Mg3CdHf4Co6 (Pm)

Mg3CdHf4Co6 was built from Mg2Hf2Pt3 (R3m) by replacing 25% of the Mg by Cd in an ordered pattern, then replacing Pt by Co.

Method
Structure relaxed by r2SCAN in our DFT code. Relaxed separately: PBEsol (VASP), the machine-learned potential PET-OMat-S and rVV10 (our DFT code).

Computing times, on virtual CPUs of a shared AMD EPYC server
Method | k-points | One run
r2SCAN (our DFT code) | 7×5×5 | 3 min on 2 CPUs
r2SCAN (VASP) | 7×5×5 | not given
PBEsol (VASP) | 7×5×5 | not given
rVV10 (our DFT code) | 7×5×5 | 1.9 min on 1 CPU
MS1 (VASP) | 7×5×5 | not given
r2SCAN (our DFT code, second run) | 7×5×5 | 2.5 min on 4 CPUs
PET-OMat-S | n/a | under 1 s on 1 CPU
One run is the wall time to compute the 14-atom cell from scratch, at fixed geometry with those k-points, plus any analysis of its bands, orbitals and charges, which differs between methods.

The properties listed below are for a state with no moment on Co. The density of states is a broadened average over interpolated bands, and can be 20% or more from the value at the Fermi level itself.

Properties
Formation energy (eV/atom): r2SCAN gives 0.074, PBEsol gives −0.056, PET-OMat-S gives −0.056, rVV10 gives −0.055
Volume per atom (Å³): r2SCAN gives 16.00, PBEsol gives 15.73, PET-OMat-S gives 16.38, rVV10 gives 16.59
Bulk modulus (GPa): PET-OMat-S gives 109
Density of states within 0.4 eV of E_F (states/eV per atom): r2SCAN gives 0.77, PBEsol gives 0.80, rVV10 gives 0.85

It has no band gap in r2SCAN.

Stability
At 0 K, PET-OMat-S finds no imaginary vibration in a supercell of 28 atoms. In r2SCAN it is unstable against its elements.

Structure
The crystal is monoclinic (Pm). Its primitive cell in POSCAR format:
Mg3CdHf4Co6
1.0
-4.3357 0 0
0 2.5048 -6.8874
0 -7.5018 0.0045
Cd Mg Hf Co
1 3 4 6
Direct
0 0.0087 0.003
0.5 0.9985 0.4995
0 0.4826 0.494
0.5 0.4807 0.9934
0.5 0.7232 0.7403
0 0.7229 0.2421
0 0.2474 0.7457
0.5 0.2453 0.2515
0 0.1002 0.3703
0.5 0.1005 0.8624
0.5 0.8617 0.1232
0 0.8658 0.6203
0 0.6277 0.8756
0.5 0.6264 0.3758